Relaxed structures: SrY2S3

The Sr and Y atoms of SrY2S3 were arranged in different patterns on the sites that they share. All patterns used one cell of 12 atoms with 6 of these sites, and the atoms and the lattice relaxed.

SrY2S3 (P-3m1), P-3m1 order with 33% unlike pairs, relaxed in r2SCAN (VASP):
{"group": "P-3m1", "cell": {"a": 4.007, "c": 9.89}, "sites": [["S", "1b", 0, 0, 0.5], ["S", "2d", "1/3", "2/3", 0.8149], ["Sr", "1a", 0, 0, 0], ["Y", "2d", "1/3", "2/3", 0.3503]]}

SrY2S3 (P-3m1), P-3m1 order with 33% unlike pairs, relaxed in PBEsol (Quantum ESPRESSO):
{"group": "P-3m1", "cell": {"a": 3.954, "c": 9.764}, "sites": [["S", "1b", 0, 0, 0.5], ["S", "2d", "1/3", "2/3", 0.185], ["Sr", "1a", 0, 0, 0], ["Y", "2d", "1/3", "2/3", 0.6511]]}

SrY2S3 (P-3m1), P-3m1 order with 17% unlike pairs, relaxed in r2SCAN (VASP):
{"group": "P-3m1", "cell": {"a": 4.014, "c": 19.705}, "sites": [["S", "1a", 0, 0, 0], ["S", "1b", 0, 0, 0.5], ["S", "2d", "1/3", "2/3", 0.1856], ["S", "2d", "1/3", "2/3", 0.657], ["Sr", "2d", "1/3", "2/3", 0.9084], ["Y", "2c", 0, 0, 0.267], ["Y", "2d", "1/3", "2/3", 0.4197]]}

SrY2S3 (P-3m1), P-3m1 order with 17% unlike pairs, relaxed in PBEsol (Quantum ESPRESSO):
{"group": "P-3m1", "cell": {"a": 3.962, "c": 19.459}, "sites": [["S", "1a", 0, 0, 0], ["S", "1b", 0, 0, 0.5], ["S", "2d", "1/3", "2/3", 0.1856], ["S", "2d", "1/3", "2/3", 0.6568], ["Sr", "2d", "1/3", "2/3", 0.9085], ["Y", "2c", 0, 0, 0.2666], ["Y", "2d", "1/3", "2/3", 0.4205]]}
